Monoclinic Au3BiTe4 from first principles

Au3BiTe4 was built from Ag3BiTe4 (C2/m) by replacing Ag by Au.

How was it computed?
We optimised the atoms and lattice with plane-wave r2SCAN in VASP, keeping the symmetry. We then ran the hybrid HSE06 (VASP) on the result. For comparison we relaxed it with PBEsol (VASP) and the machine-learned potential PET-OMat-S.

Computing times, on virtual CPUs of a shared Intel Xeon server
Method | k-points | One run
r2SCAN (VASP) | 6×6×9 | not given
r2SCAN (GPAW) | 6×6×9 | 4.6 min on 8 CPUs
PBEsol (VASP) | 6×6×9 | not given
HLE17 (VASP) | 6×6×9 | not given
HSE06 (VASP) | 6×6×8 | not given
PET-OMat-S | n/a | under 1 s on 1 CPU
One run is the wall time to compute the 8-atom cell from scratch, at fixed geometry with those k-points, plus any analysis of its bands, orbitals and charges, which differs between methods. HSE06 (VASP) takes its exact exchange from every second k-point along each axis.

A machine-learned potential finds that this structure, once disturbed, distorts and gains at least 6 meV per atom. HSE06 tends to make a metal's bands too wide and its moments too large, so a GGA is often nearer to measurement. The density of states is a broadened average over interpolated bands, and can be 20% or more from the value at the Fermi level itself.

Where are the atoms?
data_Au3BiTe4
_symmetry_space_group_name_H-M 'C2/m'
_symmetry_Int_Tables_number 12
_cell_length_a 11.617
_cell_length_b 8.463
_cell_length_c 4.503
_cell_angle_alpha 90
_cell_angle_beta 91.92
_cell_angle_gamma 90
loop_
_atom_site_label
_atom_site_fract_x
_atom_site_fract_y
_atom_site_fract_z
Au1 0 0 0
Au2 0.25 0.25 0.5
Te1 0 0.239 0.5
Te2 0.2343 0 0.1369
Bi1 0 0.5 0

What does the calculation predict?
Property | Method and value
Formation energy (eV/atom) | r2SCAN gives −0.096, PBEsol gives −0.078, PET-OMat-S gives −0.110
Volume per atom (Å³) | r2SCAN gives 27.66, PBEsol gives 26.23, PET-OMat-S gives 28.12
Density of states at E_F (states/eV per atom) | r2SCAN gives 0.31, HSE06 gives 0.24, PBEsol gives 0.36

It has no band gap in r2SCAN, and the states at the Fermi level are mainly Te p and Au d. It has none in HSE06 either.

What is known of its stability?
At 0 K, PET-OMat-S finds it unstable, with imaginary vibration at the zone centre (down to 59i cm⁻¹).